Cs2Mg2KTlTe4 (Cm)

Cs2Mg2KTlTe4 was modelled from CsMgTlTe2 (C2/m) by replacing 50% of the Tl by K in an ordered pattern.

We optimised the atoms and lattice with plane-wave r2SCAN in VASP, keeping the symmetry. For comparison we relaxed it with the hybrid HSE06 (VASP) and PBEsol (VASP).

Computing times, on virtual CPUs of a shared Intel Xeon server
Method | k-points | One run
r2SCAN (VASP) | 6×6×3 | 4.2 min on 4 CPUs
PBEsol (VASP) | 6×6×3 | 3.4 min on 2 CPUs
mBJ (VASP) | 6×6×3 | 7.3 min on 2 CPUs
r2SCANh (VASP) | 3×3×2 | 2.4 min on 12 CPUs
HSE06 (VASP) | 3×3×2 | 2.9 min on 16 CPUs
One run is the wall time to compute the 10-atom cell from scratch, at fixed geometry with those k-points, plus any analysis of its bands, orbitals and charges, which differs between methods. Semilocal runs correct the energies, forces and stresses of HSE06 (VASP) for a coarse k-mesh, and a single run's time leaves them out.

Spin-orbit coupling is left out of the properties listed below, though the crystal holds Te and Tl. The HSE06 k-mesh is coarse, which can put its gap about 0.05 eV off.

data_Cs2Mg2KTlTe4
_symmetry_space_group_name_H-M 'Cm'
_symmetry_Int_Tables_number 8
_cell_length_a 19.948
_cell_length_b 4.781
_cell_length_c 9.905
_cell_angle_alpha 90
_cell_angle_beta 117.19
_cell_angle_gamma 90
loop_
_atom_site_label
_atom_site_fract_x
_atom_site_fract_y
_atom_site_fract_z
Mg1 0.943 0 0.5882
Mg2 0.0622 0 0.4214
Te1 0.9011 0 0.2719
Te2 0.1039 0 0.7323
Te3 0.6084 0 0.3215
Te4 0.3837 0 0.6495
Cs1 0.7618 0 0.7528
Cs2 0.2453 0 0.2451
K1 0.561 0 0.925
Tl1 0.4295 0 0.0924

Property | Method and value
Band gap (eV) | r2SCAN gives 2.07, HSE06 gives 2.34, PBEsol gives 1.68
Formation energy (eV/atom) | r2SCAN gives −1.070, HSE06 gives −1.015, PBEsol gives −0.861
Volume per atom (Å³) | r2SCAN gives 42.01, HSE06 gives 43.13, PBEsol gives 40.51
Bulk modulus (GPa) | r2SCAN gives 13, PBEsol gives 12

In r2SCAN the gap is indirect; the valence edge is mainly Te p.

At 0 K, PBEsol finds no imaginary vibration at the zone centre.